Relaxed structures: ZrTi2N3

One point defect at a time was put into ZrTi2N3: Ti vacancy (site 3 of 3); Zr vacancy; H interstitial. The perfect cell has 48 atoms. Its lattice was held, and the atoms relaxed.

ZrTi2N3 (P-3m1), relaxed in r2SCAN:
{"group": "P-3m1", "cell": {"a": 3.081, "c": 15.101}, "sites": [["N", "2c", 0, 0, 0.2377], ["N", "2d", "1/3", "2/3", 0.0794], ["N", "2d", "1/3", "2/3", 0.5789], ["Ti", "1a", 0, 0, 0], ["Ti", "1b", 0, 0, 0.5], ["Ti", "2d", "1/3", "2/3", 0.8411], ["Zr", "2d", "1/3", "2/3", 0.3295]]}

ZrTi2N3 (P-3m1), relaxed in PBEsol:
{"group": "P-3m1", "cell": {"a": 3.058, "c": 15.0}, "sites": [["N", "2c", 0, 0, 0.2373], ["N", "2d", "1/3", "2/3", 0.4212], ["N", "2d", "1/3", "2/3", 0.9207], ["Ti", "1a", 0, 0, 0], ["Ti", "1b", 0, 0, 0.5], ["Ti", "2d", "1/3", "2/3", 0.1588], ["Zr", "2d", "1/3", "2/3", 0.6706]]}

ZrTi2N3 (P-3m1), relaxed in r2SCAN+rVV10:
{"group": "P-3m1", "cell": {"a": 3.074, "c": 15.078}, "sites": [["N", "2c", 0, 0, 0.2375], ["N", "2d", "1/3", "2/3", 0.0793], ["N", "2d", "1/3", "2/3", 0.5788], ["Ti", "1a", 0, 0, 0], ["Ti", "1b", 0, 0, 0.5], ["Ti", "2d", "1/3", "2/3", 0.8411], ["Zr", "2d", "1/3", "2/3", 0.3295]]}

A neutral Ti vacancy (site 3 of 3) in ZrTi2N3 (P-3m1), 48-atom cell, relaxed in r2SCAN:
{"group": "P-3m1", "cell": {"a": 6.161, "c": 15.101}, "sites": [["N", "2c", 0, 0, 0.2402], ["N", "2d", "1/3", "2/3", 0.0801], ["N", "2d", "1/3", "2/3", 0.5783], ["N", "6i", 0.0049, 0.5025, 0.7604], ["N", "6i", 0.1669, 0.3338, 0.9204], ["N", "6i", 0.1746, 0.3491, 0.4171], ["Ti", "1a", 0, 0, 0], ["Ti", "2d", "1/3", "2/3", 0.8387], ["Ti", "3e", 0, 0.5, 0], ["Ti", "3f", 0, 0.5, 0.5], ["Ti", "6i", 0.1652, 0.3304, 0.1588], ["Zr", "2d", "1/3", "2/3", 0.324], ["Zr", "6i", 0.1643, 0.3286, 0.665]]}

A neutral Ti vacancy (site 3 of 3) in ZrTi2N3 (P-3m1), 48-atom cell, relaxed in PBEsol:
{"group": "P-3m1", "cell": {"a": 6.117, "c": 15.0}, "sites": [["N", "2c", 0, 0, 0.2397], ["N", "2d", "1/3", "2/3", 0.0799], ["N", "2d", "1/3", "2/3", 0.578], ["N", "6i", 0.0045, 0.5023, 0.761], ["N", "6i", 0.1668, 0.3336, 0.9205], ["N", "6i", 0.1738, 0.3476, 0.4179], ["Ti", "1a", 0, 0, 0], ["Ti", "2d", "1/3", "2/3", 0.8391], ["Ti", "3e", 0, 0.5, 0], ["Ti", "3f", 0, 0.5, 0.5], ["Ti", "6i", 0.1656, 0.3312, 0.1589], ["Zr", "2d", "1/3", "2/3", 0.3245], ["Zr", "6i", 0.1646, 0.3292, 0.6656]]}

A neutral Ti vacancy (site 3 of 3) in ZrTi2N3 (P-3m1), 48-atom cell, relaxed in r2SCAN+rVV10:
{"group": "P-3m1", "cell": {"a": 6.148, "c": 15.078}, "sites": [["N", "2c", 0, 0, 0.24], ["N", "2d", "1/3", "2/3", 0.0801], ["N", "2d", "1/3", "2/3", 0.5782], ["N", "6i", 0.0049, 0.5024, 0.7605], ["N", "6i", 0.1669, 0.3338, 0.9204], ["N", "6i", 0.1744, 0.3487, 0.4173], ["Ti", "1a", 0, 0, 0], ["Ti", "2d", "1/3", "2/3", 0.8388], ["Ti", "3e", 0, 0.5, 0], ["Ti", "3f", 0, 0.5, 0.5], ["Ti", "6i", 0.1653, 0.3306, 0.1588], ["Zr", "2d", "1/3", "2/3", 0.3241], ["Zr", "6i", 0.1643, 0.3287, 0.6651]]}

A neutral Zr vacancy in ZrTi2N3 (P-3m1), 48-atom cell, relaxed in r2SCAN:
{"group": "P3m1", "cell": {"a": 6.161, "c": 15.101}, "sites": [["N", "1a", 0, 0, 0.0808], ["N", "1a", 0, 0, 0.5774], ["N", "1b", "1/3", "2/3", 0.4197], ["N", "1b", "1/3", "2/3", 0.9212], ["N", "1c", "2/3", "1/3", 0.2391], ["N", "1c", "2/3", "1/3", 0.7617], ["N", "3d", 0.0012, 0.5006, 0.578], ["N", "3d", 0.1673, 0.3346, 0.7622], ["N", "3d", 0.1712, 0.3425, 0.2367], ["N", "3d", 0.3343, 0.1672, 0.9208], ["N", "3d", 0.3426, 0.1713, 0.4223], ["N", "3d", 0.5008, 0.0016, 0.0803], ["Ti", "1a", 0, 0, 0.841], ["Ti", "1b", "1/3", "2/3", 0.154], ["Ti", "1c", "2/3", "1/3", 0.0025], ["Ti", "1c", "2/3", "1/3", 0.5044], ["Ti", "3d", 0.1615, 0.323, 0.4952], ["Ti", "3d", 0.1652, 0.3305, 0.9996], ["Ti", "3d", 0.3225, 0.1612, 0.164], ["Ti", "3d", 0.5, 0, 0.8412], ["Zr", "1b", "1/3", "2/3", 0.6686], ["Zr", "3d", 0.0001, 0.5, 0.3294], ["Zr", "3d", 0.3324, 0.1662, 0.6704]]}

A neutral Zr vacancy in ZrTi2N3 (P-3m1), 48-atom cell, relaxed in PBEsol:
{"group": "P3m1", "cell": {"a": 6.117, "c": 15.0}, "sites": [["N", "1a", 0, 0, 0.0806], ["N", "1a", 0, 0, 0.5774], ["N", "1b", "1/3", "2/3", 0.4201], ["N", "1b", "1/3", "2/3", 0.9212], ["N", "1c", "2/3", "1/3", 0.2385], ["N", "1c", "2/3", "1/3", 0.7622], ["N", "3d", 0.0013, 0.5006, 0.5778], ["N", "3d", 0.1672, 0.3343, 0.7625], ["N", "3d", 0.1704, 0.3408, 0.2368], ["N", "3d", 0.3342, 0.1671, 0.9209], ["N", "3d", 0.341, 0.1705, 0.422], ["N", "3d", 0.5008, 0.0017, 0.0802], ["Ti", "1a", 0, 0, 0.8412], ["Ti", "1b", "1/3", "2/3", 0.1543], ["Ti", "1c", "2/3", "1/3", 0.0022], ["Ti", "1c", "2/3", "1/3", 0.5041], ["Ti", "3d", 0, 0.5, 0.8412], ["Ti", "3d", 0.1621, 0.3242, 0.4955], ["Ti", "3d", 0.1655, 0.3311, 0.9998], ["Ti", "3d", 0.3236, 0.1618, 0.1635], ["Zr", "1b", "1/3", "2/3", 0.6688], ["Zr", "3d", 0.0001, 0.5, 0.3294], ["Zr", "3d", 0.3327, 0.1663, 0.6704]]}

A neutral Zr vacancy in ZrTi2N3 (P-3m1), 48-atom cell, relaxed in r2SCAN+rVV10:
{"group": "P3m1", "cell": {"a": 6.148, "c": 15.078}, "sites": [["N", "1a", 0, 0, 0.0807], ["N", "1a", 0, 0, 0.5773], ["N", "1b", "1/3", "2/3", 0.4198], ["N", "1b", "1/3", "2/3", 0.9212], ["N", "1c", "2/3", "1/3", 0.2389], ["N", "1c", "2/3", "1/3", 0.7619], ["N", "3d", 0.0012, 0.5006, 0.5778], ["N", "3d", 0.1673, 0.3345, 0.7624], ["N", "3d", 0.171, 0.3419, 0.2367], ["N", "3d", 0.3343, 0.1672, 0.9209], ["N", "3d", 0.3421, 0.1711, 0.4221], ["N", "3d", 0.5008, 0.0017, 0.0803], ["Ti", "1a", 0, 0, 0.8411], ["Ti", "1b", "1/3", "2/3", 0.1541], ["Ti", "1c", "2/3", "1/3", 0.0024], ["Ti", "1c", "2/3", "1/3", 0.5043], ["Ti", "3d", 0.1616, 0.3233, 0.4952], ["Ti", "3d", 0.1653, 0.3306, 0.9997], ["Ti", "3d", 0.3227, 0.1614, 0.1639], ["Ti", "3d", 0.5, 0, 0.8412], ["Zr", "1b", "1/3", "2/3", 0.6687], ["Zr", "3d", 0.0001, 0.5, 0.3294], ["Zr", "3d", 0.3325, 0.1662, 0.6704]]}

A neutral H interstitial in ZrTi2N3 (P-3m1), 48-atom cell, relaxed in r2SCAN:
{"group": "P3m1", "cell": {"a": 6.161, "c": 15.101}, "sites": [["H", "1b", "1/3", "2/3", 0.6292], ["N", "1a", 0, 0, 0.419], ["N", "1a", 0, 0, 0.9209], ["N", "1b", "1/3", "2/3", 0.2369], ["N", "1b", "1/3", "2/3", 0.771], ["N", "1c", "2/3", "1/3", 0.0797], ["N", "1c", "2/3", "1/3", 0.5806], ["N", "3d", 0.1588, 0.3176, 0.5755], ["N", "3d", 0.1667, 0.3335, 0.0797], ["N", "3d", 0.3332, 0.1666, 0.2372], ["N", "3d", 0.336, 0.168, 0.762], ["N", "3d", 0.5002, 0.0003, 0.4206], ["N", "3d", 0.5004, 0.0009, 0.9218], ["Ti", "1a", 0, 0, 0.1588], ["Ti", "1b", "1/3", "2/3", 0.0004], ["Ti", "1b", "1/3", "2/3", 0.4981], ["Ti", "1c", "2/3", "1/3", 0.8415], ["Ti", "3d", 0.0007, 0.5003, 0.1587], ["Ti", "3d", 0.1672, 0.3343, 0.8426], ["Ti", "3d", 0.3301, 0.165, 0.4985], ["Ti", "3d", 0.3327, 0.1663, 0.0007], ["Zr", "1a", 0, 0, 0.6708], ["Zr", "1c", "2/3", "1/3", 0.3292], ["Zr", "3d", 0.0051, 0.5025, 0.6705], ["Zr", "3d", 0.1671, 0.3343, 0.3288]]}

A neutral H interstitial in ZrTi2N3 (P-3m1), 48-atom cell, relaxed in PBEsol:
{"group": "P3m1", "cell": {"a": 6.117, "c": 15.0}, "sites": [["H", "1b", "1/3", "2/3", 0.6259], ["N", "1a", 0, 0, 0.4195], ["N", "1a", 0, 0, 0.9211], ["N", "1b", "1/3", "2/3", 0.2368], ["N", "1b", "1/3", "2/3", 0.7696], ["N", "1c", "2/3", "1/3", 0.0796], ["N", "1c", "2/3", "1/3", 0.5798], ["N", "3d", 0, 0.5, 0.4208], ["N", "3d", 0.1592, 0.3183, 0.5758], ["N", "3d", 0.1668, 0.3335, 0.0797], ["N", "3d", 0.3332, 0.1666, 0.237], ["N", "3d", 0.3353, 0.1677, 0.7625], ["N", "3d", 0.5003, 0.0006, 0.9218], ["Ti", "1a", 0, 0, 0.1588], ["Ti", "1b", "1/3", "2/3", 0.0004], ["Ti", "1b", "1/3", "2/3", 0.4992], ["Ti", "1c", "2/3", "1/3", 0.8417], ["Ti", "3d", 0.0005, 0.5002, 0.1588], ["Ti", "3d", 0.1669, 0.3339, 0.8425], ["Ti", "3d", 0.3307, 0.1654, 0.4987], ["Ti", "3d", 0.3327, 0.1663, 0.0006], ["Zr", "1a", 0, 0, 0.6708], ["Zr", "1c", "2/3", "1/3", 0.329], ["Zr", "3d", 0.0033, 0.5017, 0.6707], ["Zr", "3d", 0.167, 0.334, 0.3288]]}

A neutral H interstitial in ZrTi2N3 (P-3m1), 48-atom cell, relaxed in r2SCAN+rVV10:
{"group": "P3m1", "cell": {"a": 6.148, "c": 15.078}, "sites": [["H", "1b", "1/3", "2/3", 0.629], ["N", "1a", 0, 0, 0.4191], ["N", "1a", 0, 0, 0.921], ["N", "1b", "1/3", "2/3", 0.2368], ["N", "1b", "1/3", "2/3", 0.771], ["N", "1c", "2/3", "1/3", 0.0797], ["N", "1c", "2/3", "1/3", 0.5804], ["N", "3d", 0.1589, 0.3178, 0.5754], ["N", "3d", 0.1667, 0.3335, 0.0797], ["N", "3d", 0.3332, 0.1666, 0.2371], ["N", "3d", 0.3359, 0.168, 0.7622], ["N", "3d", 0.5002, 0.0003, 0.4207], ["N", "3d", 0.5004, 0.0009, 0.9218], ["Ti", "1a", 0, 0, 0.1587], ["Ti", "1b", "1/3", "2/3", 0.0004], ["Ti", "1b", "1/3", "2/3", 0.4983], ["Ti", "1c", "2/3", "1/3", 0.8415], ["Ti", "3d", 0.0007, 0.5003, 0.1587], ["Ti", "3d", 0.1671, 0.3341, 0.8425], ["Ti", "3d", 0.3303, 0.1652, 0.4985], ["Ti", "3d", 0.3327, 0.1663, 0.0007], ["Zr", "1a", 0, 0, 0.6708], ["Zr", "1c", "2/3", "1/3", 0.3291], ["Zr", "3d", 0.0049, 0.5024, 0.6705], ["Zr", "3d", 0.1671, 0.3343, 0.3287]]}
